Relaxed structures: Mg2Si2PAs3

In Mg2Si2PAs3, one P atom in 4 was replaced by S, Ge or Se. All runs used one cell of 32 atoms, in which the atoms and the lattice relaxed.

S substituting for P in Mg2Si2PAs3 (C2), 1 in 4, relaxed in r2SCAN:
32
Lattice="2.8443 5.824 -5.1359 -2.8443 5.824 5.1359 12.2009 0 -0.0445" pbc="T T T"
Mg 13.27 5.855 -4.515
As 11.362 4.269 -3.782
As 5.035 7.172 -3.626
Si 9.567 5.704 -3.335
S 7.523 4.713 -2.59
P 1.422 7.49 -2.568
Si 11.815 2.824 -1.991
Si 11.78 8.654 -2.015
Si 5.478 5.704 -1.845
As 10.01 7.172 -1.555
As 3.683 4.269 -1.399
Mg 7.942 2.967 -0.782
Mg 7.998 8.652 -0.767
Mg 1.775 5.855 -0.665
As 6.132 1.202 -0.052
As 12.175 4.085 -0.022
As 6.069 7.026 0.007
As 0.026 9.909 -0.022
Mg 10.311 5.792 0.644
Mg 4.203 2.828 0.722
Mg 4.259 8.791 0.738
As 8.302 4.327 1.411
As 2.256 7.28 1.465
Si 6.504 5.75 1.934
Si 0.386 8.648 1.946
Si 0.421 2.83 1.97
P 4.678 4.553 2.546
P -1.422 7.435 2.568
Si 2.853 5.75 3.157
As 7.1 7.28 3.627
As 1.054 4.327 3.681
Mg -0.954 5.792 4.447

S substituting for P in Mg2Si2PAs3 (C2), 1 in 4, relaxed in PBEsol:
32
Lattice="2.8387 5.856 -5.1508 -2.8387 5.856 5.1508 12.0532 0 -0.1131" pbc="T T T"
Mg 13.132 5.891 -4.58
As 11.229 4.293 -3.834
As 5.002 7.21 -3.665
Si 9.451 5.742 -3.377
S 7.446 4.741 -2.632
P 1.419 7.529 -2.575
Si 11.679 2.839 -2.051
Si 11.644 8.696 -2.086
Si 5.441 5.742 -1.887
As 9.89 7.21 -1.599
As 3.663 4.293 -1.429
Mg 7.833 2.979 -0.831
Mg 7.9 8.714 -0.817
Mg 1.76 5.891 -0.684
As 6.045 1.202 -0.083
As -0.015 4.101 0.027
As 6.008 7.058 -0.03
As 0.015 9.957 -0.027
Mg 10.192 5.824 0.597
Mg 4.154 2.858 0.703
Mg 4.22 8.835 0.718
As 8.195 4.344 1.358
As 2.228 7.318 1.449
Si 6.419 5.78 1.9
Si 0.374 8.695 1.938
Si 0.409 2.84 1.973
P 4.607 4.586 2.519
P -1.419 7.482 2.575
Si 2.795 5.78 3.138
As 6.986 7.318 3.589
As 1.019 4.344 3.68
Mg -0.977 5.824 4.441

Ge substituting for P in Mg2Si2PAs3 (C2), 1 in 4, spin-polarized, relaxed in r2SCAN:
32
Lattice="2.8276 5.9312 -5.1171 -2.8276 5.9312 5.1171 12.1376 0 -0.0395" pbc="T T T"
Mg 13.2 5.909 -4.445
As 11.195 4.42 -3.703
As 5.013 7.41 -3.654
Si 9.403 5.888 -3.211
Ge 7.483 4.651 -2.578
P 1.414 7.643 -2.559
Si 11.725 2.898 -1.981
Si 11.74 8.851 -1.992
Si 5.563 5.888 -1.946
As 3.771 4.42 -1.454
As 9.952 7.41 -1.502
Mg 7.966 2.793 -0.721
Mg 1.765 5.909 -0.711
Mg 7.935 8.894 -0.716
As 6.05 1.207 -0.028
As 12.076 4.178 -0.029
As 6.088 7.138 -0.012
As 0.061 10.109 -0.01
Mg 10.256 5.956 0.644
Mg 4.203 2.963 0.677
Mg 4.171 8.724 0.682
As 8.288 4.387 1.366
As 2.152 7.305 1.461
Si 6.495 5.83 1.898
Si 0.413 8.83 1.941
Si 0.398 2.92 1.952
P 4.655 4.66 2.539
P -1.414 7.638 2.559
Si 2.815 5.83 3.18
As 7.158 7.305 3.617
As 1.022 4.387 3.712
Mg -0.946 5.956 4.433

Ge substituting for P in Mg2Si2PAs3 (C2), 1 in 4, spin-polarized, relaxed in PBEsol:
32
Lattice="2.8369 5.9524 -5.128 -2.8369 5.9524 5.128 12.0453 0 -0.1125" pbc="T T T"
Mg 13.153 5.928 -4.506
As 11.14 4.441 -3.767
As 4.997 7.439 -3.675
Si 9.347 5.902 -3.266
Ge 7.441 4.662 -2.62
P 1.418 7.675 -2.564
Si 11.646 2.91 -2.051
Si 11.662 8.886 -2.067
Si 5.535 5.902 -1.975
As 9.885 7.439 -1.566
As 3.743 4.441 -1.473
Mg 7.919 2.797 -0.78
Mg 7.876 8.929 -0.768
Mg 1.73 5.928 -0.735
As 6.004 1.214 -0.064
As 11.969 4.189 -0.099
As 6.042 7.167 -0.048
As 0.077 10.142 -0.014
Mg 10.169 5.989 0.585
Mg 4.169 2.977 0.656
Mg 4.126 8.749 0.668
As 8.215 4.403 1.303
As 2.111 7.319 1.444
Si 6.434 5.848 1.854
Si 0.4 8.862 1.939
Si 0.383 2.933 1.954
P 4.604 4.681 2.508
P -1.418 7.673 2.564
Si 2.774 5.848 3.162
As 7.098 7.319 3.571
As 0.993 4.403 3.713
Mg -0.961 5.989 4.43

Se substituting for P in Mg2Si2PAs3 (C2), 1 in 4, relaxed in r2SCAN:
32
Lattice="2.8634 5.8349 -5.1421 -2.8634 5.8349 5.1421 12.2815 0 -0.0455" pbc="T T T"
Mg 13.408 5.864 -4.51
As 5.04 7.206 -3.617
Si 9.714 5.743 -3.37
Se 7.572 4.708 -2.594
P 1.432 7.526 -2.571
Si 11.897 2.827 -2.005
Si 11.874 8.693 -2.005
Si 5.431 5.743 -1.818
As 10.105 7.206 -1.57
As 3.66 4.276 -1.379
Mg 8.05 8.658 -0.777
Mg 8.049 2.907 -0.732
Mg 1.737 5.864 -0.678
As 6.18 1.213 -0.068
As 12.217 4.099 -0.037
As 6.102 7.047 0.022
As 0.065 9.934 -0.008
Mg 10.36 5.818 0.635
Mg 4.231 2.823 0.731
Mg 4.232 8.742 0.686
As 8.622 10.111 1.334
As 8.36 4.341 1.42
As 2.233 7.267 1.465
Si 6.545 5.753 1.939
Si 0.408 2.858 1.96
Si 0.385 8.662 1.959
P 4.709 4.56 2.548
P -1.432 7.452 2.571
Si 2.873 5.753 3.157
As 7.185 7.267 3.632
As 1.058 4.341 3.677
Mg -0.942 5.818 4.462

Se substituting for P in Mg2Si2PAs3 (C2), 1 in 4, relaxed in PBEsol:
32
Lattice="2.8586 5.8706 -5.1577 -2.8586 5.8706 5.1577 12.125 0 -0.1213" pbc="T T T"
Mg 13.273 5.899 -4.579
As 11.344 4.306 -3.869
As 5.006 7.254 -3.66
Si 9.594 5.79 -3.415
Se 7.492 4.73 -2.64
P 1.429 7.571 -2.579
Si 11.749 2.845 -2.074
Si 11.732 8.744 -2.081
Si 5.39 5.79 -1.864
As 9.978 7.254 -1.619
As 3.639 4.306 -1.41
Mg 7.948 2.914 -0.775
Mg 7.948 8.726 -0.831
Mg 1.711 5.899 -0.7
As 6.084 1.214 -0.104
As 12.059 4.116 -0.111
As 6.041 7.084 -0.017
As 0.066 9.987 -0.01
Mg 10.231 5.86 0.582
Mg 4.177 2.855 0.71
Mg 4.177 8.784 0.654
As 8.25 4.364 1.365
As 2.197 7.302 1.446
Si 6.455 5.783 1.901
Si 0.393 2.874 1.96
Si 0.376 8.716 1.953
P 4.633 4.594 2.518
P -1.429 7.51 2.579
Si 2.812 5.783 3.136
As 7.069 7.302 3.59
As 1.016 4.364 3.672
Mg -0.965 5.86 4.454
